Relaxed structures: Ge3Si3N8

One point defect at a time was put into Ge3Si3N8: N vacancy (next to 1 Ge and 2 Si); Si vacancy. The perfect cell has 28 atoms. Its lattice was held, and the atoms relaxed.

A neutral N vacancy (next to 1 Ge and 2 Si) in Ge3Si3N8 (R3), 28-atom cell, spin-polarized, relaxed in PBE (Quantum ESPRESSO):
27
Lattice="0 -5.4533 -3.8668 4.7227 -2.7267 3.8668 -4.7227 -2.7267 3.8668" pbc="T T T"
N 0.082 -5.517 -3.474
Si -1.19 -6.809 -0.487
N -0.086 -5.402 -0.539
Si -0.606 -3.693 -0.468
Si 1.661 -5.756 -0.396
N 2.073 -6.961 0.807
N -2.351 -6.603 0.805
N 0.287 -2.864 0.779
Si -2.953 -3.062 1.46
N 4.373 -5.588 1.857
N -2.096 -1.571 1.882
N -0.001 -5.464 2.302
Ge 1.179 -6.85 2.423
Ge -1.799 -5.823 2.404
Ge 0.583 -3.72 2.37
N 0.153 -8.42 2.674
N -2.664 -4.231 2.679
N 2.419 -3.669 2.688
N -2.102 -7.027 3.819
N 2.391 -6.428 3.802
N -0.299 -2.833 3.765
Ge 0.532 -9.219 4.334
Ge 3.001 -3.104 4.356
Ge -3.25 -4.069 4.492
N 0.012 -5.473 5.16
Si -0.596 -3.813 5.188
Si -1.163 -6.812 5.305

A neutral Si vacancy in Ge3Si3N8 (R3), 28-atom cell, spin-polarized, relaxed in PBE (Quantum ESPRESSO):
27
Lattice="0 -5.4533 -3.8668 4.7227 -2.7267 3.8668 -4.7227 -2.7267 3.8668" pbc="T T T"
N -0.042 -5.455 -3.405
N 0.173 -5.243 -0.751
Si 1.798 -5.722 -0.519
Si -0.6 -3.738 -0.479
Ge -4.151 -6.452 0.573
N 2.022 -6.947 0.73
N 0.154 -2.833 0.831
N -2.362 -6.633 0.867
Si 3.537 -4.092 1.456
N -2.299 -1.544 1.787
N -2.266 -9.149 1.855
N 4.317 -5.566 1.895
N 0.01 -5.457 2.163
Ge 1.206 -6.837 2.384
Ge -1.777 -5.827 2.397
Ge 0.544 -3.709 2.426
N 0.323 -8.433 2.741
N 2.374 -3.727 2.656
N -2.578 -4.175 2.762
N -1.972 -7.039 3.8
N 2.39 -6.565 3.826
N -0.187 -2.938 3.9
Ge 2.873 -3.122 4.329
Ge -3.506 -4.063 4.373
N -0.015 -5.526 5.245
Si 1.736 -5.808 5.305
Si -0.533 -3.824 5.333
